Relaxed structures: Zn2SSe

One point defect at a time was put into Zn2SSe: S vacancy (site 2 of 3); Se vacancy (site 1 of 3). The perfect cell has 36 atoms. Its lattice was held, and the atoms relaxed.

Zn2SSe (Cm), relaxed in HSE06:
{"group": "Cm", "cell": {"a": 6.809, "b": 3.931, "c": 19.438, "beta": 96.71}, "sites": [["S", "2a", 0.2085, 0, 0.6251], ["S", "2a", 0.3195, 0, 0.9586], ["S", "2a", 0.4306, 0, 0.2921], ["Se", "2a", 0.0416, 0, 0.1246], ["Se", "2a", 0.097, 0.5, 0.7912], ["Se", "2a", 0.3193, 0.5, 0.4577], ["Zn", "2a", 0.0544, 0.5, 0.6631], ["Zn", "2a", 0.1679, 0, 0.5036], ["Zn", "2a", 0.2765, 0.5, 0.3299], ["Zn", "2a", 0.279, 0, 0.8371], ["Zn", "2a", 0.3902, 0, 0.1706], ["Zn", "2a", 0.4989, 0.5, 0.9966]]}

Zn2SSe (Cm), relaxed in PBEsol:
{"group": "Cm", "cell": {"a": 6.724, "b": 3.882, "c": 19.207, "beta": 96.7}, "sites": [["S", "2a", 0.0694, 0.5, 0.7078], ["S", "2a", 0.1804, 0.5, 0.0413], ["S", "2a", 0.2914, 0.5, 0.3748], ["Se", "2a", 0.1808, 0, 0.5424], ["Se", "2a", 0.4031, 0, 0.209], ["Se", "2a", 0.4584, 0.5, 0.8755], ["Zn", "2a", 0.0012, 0, 0.0037], ["Zn", "2a", 0.1096, 0.5, 0.8291], ["Zn", "2a", 0.221, 0.5, 0.1626], ["Zn", "2a", 0.2236, 0, 0.6703], ["Zn", "2a", 0.332, 0.5, 0.4962], ["Zn", "2a", 0.4456, 0, 0.3371]]}

A neutral S vacancy (site 2 of 3) in Zn2SSe (Cm), 36-atom cell, relaxed in HSE06:
35
Lattice="-5.8971 3.4047 0 5.8971 3.4047 0 -1.9657 -1.1349 -19.305" pbc="T T T"
Zn -1.933 -1.107 -19.219
Zn -3.914 2.28 -19.22
Zn 0.04 2.284 -19.219
S -1.935 3.422 -18.48
S 0.033 0.03 -18.431
S 2.008 3.419 -18.431
Zn 0.076 0.086 -16.06
Zn -1.955 3.411 -16.142
Zn 2.078 3.427 -16.06
Se 0.052 4.57 -15.266
Se -1.896 1.214 -15.108
Se -3.827 4.561 -15.108
Zn 0.438 4.792 -12.903
Zn -2.006 1.455 -12.563
Zn -3.674 4.345 -12.563
S 0.022 0.082 -12.031
S 2.048 3.382 -12.031
Zn -2.17 3.287 -10.269
Zn -5.998 3.335 -9.673
Zn 1.854 3.352 -9.673
Se -0.21 2.263 -8.972
Se -2.077 5.496 -8.972
Se -3.985 2.239 -8.88
Zn -0.107 2.25 -6.475
Zn -2.037 5.592 -6.475
Zn -3.98 2.242 -6.412
S -2.028 1.07 -5.689
S 1.879 1.113 -5.689
S -0.061 4.505 -5.675
Zn -1.987 1.111 -3.33
Zn 1.935 1.128 -3.33
Zn -0.03 4.522 -3.314
Se -0.018 -0.011 -2.399
Se -1.997 3.387 -2.407
Se 1.947 3.394 -2.399

A neutral S vacancy (site 2 of 3) in Zn2SSe (Cm), 36-atom cell, relaxed in PBEsol:
35
Lattice="-5.823 3.3619 0 5.823 3.3619 0 -1.941 -1.1206 -19.0763" pbc="T T T"
Zn -1.906 -1.09 -18.983
Zn -3.867 2.25 -18.986
Zn 0.044 2.256 -18.983
S -1.911 3.379 -18.264
S 0.034 0.031 -18.201
S 1.985 3.376 -18.201
Zn -1.938 3.364 -15.957
Zn 0.08 0.089 -15.856
Zn 2.058 3.386 -15.856
Se 0.046 4.509 -15.084
Se -1.867 1.205 -14.903
Se -3.772 4.504 -14.903
Zn 0.442 4.738 -12.742
Zn -1.983 1.476 -12.381
Zn -3.595 4.268 -12.381
S 0.026 0.098 -11.883
S 2.039 3.336 -11.883
Zn -2.152 3.24 -10.218
Zn -5.93 3.287 -9.56
Zn 1.823 3.307 -9.56
Se -0.233 2.24 -8.882
Se -2.058 5.402 -8.882
Se -3.925 2.217 -8.784
Zn -0.114 2.223 -6.409
Zn -2.014 5.514 -6.409
Zn -3.93 2.213 -6.341
S -2.005 1.049 -5.633
S 1.847 1.101 -5.633
S -0.06 4.448 -5.616
Zn -1.962 1.095 -3.303
Zn 1.908 1.115 -3.303
Zn -0.031 4.465 -3.282
Se -0.019 -0.011 -2.368
Se -1.976 3.342 -2.379
Se 1.922 3.351 -2.368

A neutral S vacancy (site 2 of 3) in Zn2SSe (Cm), 36-atom cell, relaxed in r2SCAN:
35
Lattice="-5.8586 3.3825 0 5.8586 3.3825 0 -1.9529 -1.1275 -19.1868" pbc="T T T"
Zn -1.919 -1.098 -19.098
Zn -3.889 2.265 -19.099
Zn 0.043 2.27 -19.098
S -1.922 3.4 -18.367
S 0.034 0.031 -18.31
S 1.997 3.397 -18.31
Zn 0.078 0.089 -15.953
Zn -1.945 3.387 -16.046
Zn 2.069 3.406 -15.953
Se 0.05 4.539 -15.171
Se -1.88 1.211 -15
Se -3.797 4.531 -15
Zn 0.445 4.767 -12.823
Zn -1.996 1.476 -12.461
Zn -3.626 4.298 -12.461
S 0.025 0.087 -11.953
S 2.04 3.361 -11.953
Zn -2.164 3.26 -10.259
Zn -5.964 3.308 -9.613
Zn 1.836 3.329 -9.613
Se -0.223 2.249 -8.928
Se -2.069 5.448 -8.928
Se -3.956 2.226 -8.831
Zn -3.955 2.227 -6.377
Zn -0.113 2.236 -6.443
Zn -2.026 5.55 -6.443
S -2.017 1.059 -5.66
S 1.861 1.106 -5.66
S -0.062 4.474 -5.644
Zn -1.974 1.103 -3.316
Zn 1.921 1.121 -3.316
Zn -0.03 4.492 -3.298
Se -0.019 -0.011 -2.384
Se -1.986 3.363 -2.393
Se 1.934 3.372 -2.384

A neutral Se vacancy (site 1 of 3) in Zn2SSe (Cm), 36-atom cell, relaxed in HSE06:
35
Lattice="-5.8971 3.4047 0 5.8971 3.4047 0 -1.9657 -1.1349 -19.305" pbc="T T T"
Zn -0.06 2.235 -19.257
Zn -3.96 2.303 -19.152
Zn -1.952 5.633 -19.152
S 1.946 3.393 -18.511
S -0.044 0.02 -18.422
S -1.971 3.357 -18.422
Zn 1.741 3.275 -16.217
Zn -0.421 0.481 -16.022
Zn -1.76 2.799 -16.022
Se -3.866 4.426 -15.353
Se -0.065 4.653 -15.353
Zn 2.008 1.169 -12.941
Zn 0.05 4.559 -12.941
Zn -1.888 1.18 -12.641
S 2.024 3.438 -12.152
S -5.843 3.427 -12.118
S -1.92 3.441 -12.118
Zn 1.996 3.422 -9.772
Zn -5.858 3.42 -9.748
Zn -1.933 3.431 -9.748
Se -3.897 2.282 -8.866
Se 0.034 2.29 -8.87
Se 3.959 2.294 -8.866
Zn -3.917 2.274 -6.368
Zn 0.016 2.279 -6.372
Zn 3.942 2.281 -6.368
S -1.949 1.145 -5.639
S -3.92 4.543 -5.646
S 0.008 4.548 -5.646
Zn -1.953 1.142 -3.263
Zn -3.937 4.524 -3.275
Zn -0.016 4.543 -3.275
Se -5.898 3.396 -2.364
Se -1.974 3.408 -2.364
Se 1.962 3.403 -2.424

A neutral Se vacancy (site 1 of 3) in Zn2SSe (Cm), 36-atom cell, relaxed in PBEsol:
35
Lattice="-5.823 3.3619 0 5.823 3.3619 0 -1.941 -1.1206 -19.0763" pbc="T T T"
Zn -0.105 2.181 -18.992
Zn -3.959 2.267 -18.872
Zn -1.957 5.524 -18.872
S 1.884 3.329 -18.278
S -0.102 0.011 -18.098
S -1.982 3.268 -18.098
Zn 1.644 3.191 -16.025
Zn -0.427 0.411 -15.694
Zn -1.799 2.787 -15.694
Se -3.85 4.347 -15.13
Se -0.101 4.578 -15.13
Zn -1.766 1.222 -13.008
Zn 2.037 1.19 -12.713
Zn 0.108 4.531 -12.713
S 2.108 3.459 -12.089
S 0.071 0.072 -12.023
S -1.843 3.388 -12.023
Zn 0.033 0.05 -9.688
Zn -1.881 3.365 -9.688
Zn 2.038 3.418 -9.739
Se -3.841 2.276 -8.786
Se 0.086 2.291 -8.795
Se -1.89 5.621 -8.786
Zn -3.864 2.245 -6.316
Zn 0.022 2.254 -6.324
Zn 3.894 2.255 -6.316
S -1.92 1.133 -5.563
S -3.87 4.485 -5.572
S 0.008 4.492 -5.572
Zn -1.942 1.12 -3.213
Zn -3.905 4.454 -3.236
Zn -0.036 4.476 -3.236
Se 1.915 3.347 -2.36
Se -5.838 3.337 -2.288
Se -1.97 3.361 -2.288

A neutral Se vacancy (site 1 of 3) in Zn2SSe (Cm), 36-atom cell, relaxed in r2SCAN:
35
Lattice="-5.8586 3.3825 0 5.8586 3.3825 0 -1.9529 -1.1275 -19.1868" pbc="T T T"
Zn -0.058 2.221 -19.136
Zn -3.936 2.289 -19.029
Zn -1.938 5.594 -19.029
S 1.934 3.372 -18.396
S -0.046 0.021 -18.299
S -1.957 3.332 -18.299
Zn 1.73 3.254 -16.115
Zn -0.438 0.496 -15.915
Zn -1.742 2.755 -15.915
Se -3.845 4.392 -15.261
Se -0.072 4.622 -15.261
Zn 1.997 1.162 -12.861
Zn 0.052 4.531 -12.861
Zn -1.874 1.173 -12.584
S 2.014 3.418 -12.085
S -5.802 3.406 -12.047
S -1.905 3.419 -12.047
Zn -5.822 3.399 -9.694
Zn -1.92 3.406 -9.694
Zn 1.987 3.402 -9.721
Se -3.872 2.268 -8.813
Se 0.037 2.276 -8.818
Se 3.934 2.277 -8.813
Zn -3.891 2.259 -6.33
Zn 0.017 2.265 -6.335
Zn 3.916 2.266 -6.33
S -1.935 1.138 -5.604
S -3.894 4.513 -5.611
S 0.008 4.519 -5.611
Zn -3.911 4.494 -3.257
Zn -0.017 4.513 -3.257
Zn -1.939 1.136 -3.245
Se 1.95 3.381 -2.407
Se -5.859 3.373 -2.344
Se -1.961 3.387 -2.344
